Relaxed structures: NiCuAl3

In NiCuAl3, one Ni atom in 6 was replaced by Co or Ag. All runs used one cell of 30 atoms, in which the atoms and the lattice relaxed.

Co substituting for Ni in NiCuAl3 (P3m1), 1 in 6, relaxed in PBE (VASP):
{"group": "P31m", "cell": {"a": 7.11, "c": 9.845}, "sites": [["Al", "1a", 0, 0, 0.1795], ["Al", "1a", 0, 0, 0.6834], ["Al", "2b", "1/3", "2/3", 0.1819], ["Al", "2b", "1/3", "2/3", 0.6825], ["Al", "3c", 0, 0.3307, 0.9813], ["Al", "3c", 0, 0.3329, 0.4851], ["Al", "3c", 0, 0.6665, 0.3268], ["Al", "3c", 0, 0.6712, 0.8273], ["Co", "1a", 0, 0, 0.9311], ["Cu", "3c", 0, 0.6647, 0.0771], ["Cu", "3c", 0, 0.6662, 0.5769], ["Ni", "1a", 0, 0, 0.4299], ["Ni", "2b", "1/3", "2/3", 0.4308], ["Ni", "2b", "1/3", "2/3", 0.9311]]}

Ag substituting for Ni in NiCuAl3 (P3m1), 1 in 6, relaxed in PBE (VASP):
{"group": "P31m", "cell": {"a": 7.176, "c": 9.914}, "sites": [["Ag", "1a", 0, 0, 0.9242], ["Al", "1a", 0, 0, 0.1901], ["Al", "1a", 0, 0, 0.6702], ["Al", "2b", "1/3", "2/3", 0.1819], ["Al", "2b", "1/3", "2/3", 0.6781], ["Al", "3c", 0, 0.3356, 0.3266], ["Al", "3c", 0, 0.3503, 0.8234], ["Al", "3c", 0, 0.6542, 0.9974], ["Al", "3c", 0, 0.6669, 0.4823], ["Cu", "3c", 0, 0.3292, 0.0785], ["Cu", "3c", 0, 0.3349, 0.5755], ["Ni", "1a", 0, 0, 0.4298], ["Ni", "2b", "1/3", "2/3", 0.4286], ["Ni", "2b", "1/3", "2/3", 0.9288]]}
